RhAg2CuAl4 (P3m1)

RhAg2CuAl4 was derived from IrAg2CuAl4 (P3m1; itself made from IrAl3 by substitution) by replacing Ir by Rh.

The geometry is from r2SCAN (our DFT code, 500 eV cutoff) under symmetry constraints. Values from the hybrid HSE06 (our DFT code) and the machine-learned potential SevenNet-0 follow a separate relaxation.

Computing times, on virtual CPUs of a shared Intel Xeon server
Method | k-points | One run
r2SCAN (our DFT code) | 10×10×5 | 2.2 min on 1 CPU
MS2 (VASP) | 10×10×5 | not given
HSE06 (our DFT code) | 8×8×4 | 1.8 min on 4 CPUs
SevenNet-0 | n/a | under 1 s on 1 CPU
One run is the wall time to compute the 8-atom cell from scratch, at fixed geometry with those k-points, plus any analysis of its bands, orbitals and charges, which differs between methods.

HSE06 tends to make a metal's bands too wide and its moments too large, so a GGA is often nearer to measurement. The density of states is a broadened average over interpolated bands, and can be 20% or more from the value at the Fermi level itself.

The crystal is trigonal, P3m1 (No. 156), with a = 4.213 Å, c = 8.107 Å. Its sites are Al 1a (0, 0, 0.240), 1a (0, 0, 0.735), 1c (2/3, 1/3, 0.434), 1b (1/3, 2/3, 0.919); Cu 1b (1/3, 2/3, 0.251); Ag 1b (1/3, 2/3, 0.570), 1c (2/3, 1/3, 0.094); Rh 1c (2/3, 1/3, 0.757).

At 0 K, r2SCAN finds no imaginary vibration at the zone centre, though SevenNet-0 finds it unstable against strain.

Method | Formation energy (eV/atom) | Volume per atom (Å³) | Density of states at E_F (states/eV per atom) | Highest phonon at Γ (cm⁻¹)
r2SCAN | −0.303 | 15.58 | 0.23 | 358
HSE06 | −0.357 | 15.69 | 0.19 | 353
SevenNet-0 | −0.326 | 15.95 | n/a | 329

It has no band gap in r2SCAN. It has none in HSE06 either.